Relaxed structures: VRu

In VRu, every V atom was replaced by Ti, Cr or Nb. Each began in the structure of VRu, and the atoms and the lattice relaxed within its symmetry.

VRu (Pm-3m), relaxed in BEEF-vdW (VASP):
{"group": "Pm-3m", "cell": {"a": 3.01}, "sites": [["Ru", "1b", 0.5, 0.5, 0.5], ["V", "1a", 0, 0, 0]]}

VRu (Pm-3m), relaxed in rSCAN (GPAW):
{"group": "Pm-3m", "cell": {"a": 2.989}, "sites": [["Ru", "1b", 0.5, 0.5, 0.5], ["V", "1a", 0, 0, 0]]}

TiRu (Pm-3m), relaxed in r2SCAN (VASP):
{"group": "Pm-3m", "cell": {"a": 3.071}, "sites": [["Ru", "1b", 0.5, 0.5, 0.5], ["Ti", "1a", 0, 0, 0]]}

TiRu (Pm-3m), relaxed in BEEF-vdW (VASP):
{"group": "Pm-3m", "cell": {"a": 3.086}, "sites": [["Ru", "1b", 0.5, 0.5, 0.5], ["Ti", "1a", 0, 0, 0]]}

TiRu (Pm-3m), relaxed in rSCAN (GPAW):
{"group": "Pm-3m", "cell": {"a": 3.065}, "sites": [["Ru", "1b", 0.5, 0.5, 0.5], ["Ti", "1a", 0, 0, 0]]}

CrRu (Pm-3m), spin-polarized, unstable to distortion according to a learned potential, relaxed in r2SCAN (VASP):
{"group": "Pm-3m", "cell": {"a": 2.993}, "sites": [["Cr", "1a", 0, 0, 0], ["Ru", "1b", 0.5, 0.5, 0.5]]}

CrRu (Pm-3m), spin-polarized, unstable to distortion according to a learned potential, relaxed in BEEF-vdW (VASP):
{"group": "Pm-3m", "cell": {"a": 2.991}, "sites": [["Cr", "1a", 0, 0, 0], ["Ru", "1b", 0.5, 0.5, 0.5]]}

CrRu (Pm-3m), spin-polarized, unstable to distortion according to a learned potential, relaxed in rSCAN (GPAW):
{"group": "Pm-3m", "cell": {"a": 2.99}, "sites": [["Cr", "1a", 0, 0, 0], ["Ru", "1b", 0.5, 0.5, 0.5]]}

NbRu (Pm-3m), unstable to distortion according to a learned potential, relaxed in r2SCAN (VASP):
{"group": "Pm-3m", "cell": {"a": 3.16}, "sites": [["Nb", "1a", 0, 0, 0], ["Ru", "1b", 0.5, 0.5, 0.5]]}

NbRu (Pm-3m), unstable to distortion according to a learned potential, relaxed in BEEF-vdW (VASP):
{"group": "Pm-3m", "cell": {"a": 3.18}, "sites": [["Nb", "1a", 0, 0, 0], ["Ru", "1b", 0.5, 0.5, 0.5]]}

NbRu (Pm-3m), unstable to distortion according to a learned potential, relaxed in rSCAN (GPAW):
{"group": "Pm-3m", "cell": {"a": 3.155}, "sites": [["Nb", "1a", 0, 0, 0], ["Ru", "1b", 0.5, 0.5, 0.5]]}

NbRu (Pm-3m), held on the lattice of VRu, relaxed in r2SCAN (VASP):
{"group": "Pm-3m", "cell": {"a": 2.99}, "sites": [["Nb", "1a", 0, 0, 0], ["Ru", "1b", 0.5, 0.5, 0.5]]}

NbRu (Pm-3m), held on the lattice of VRu, relaxed in PBEsol (VASP):
{"group": "Pm-3m", "cell": {"a": 2.971}, "sites": [["Nb", "1a", 0, 0, 0], ["Ru", "1b", 0.5, 0.5, 0.5]]}

NbRu (Pm-3m), held on the lattice of VRu, relaxed in BEEF-vdW (VASP):
{"group": "Pm-3m", "cell": {"a": 3.01}, "sites": [["Nb", "1a", 0, 0, 0], ["Ru", "1b", 0.5, 0.5, 0.5]]}

NbRu (Pm-3m), held on the lattice of VRu, relaxed in rSCAN (GPAW):
{"group": "Pm-3m", "cell": {"a": 2.989}, "sites": [["Nb", "1a", 0, 0, 0], ["Ru", "1b", 0.5, 0.5, 0.5]]}
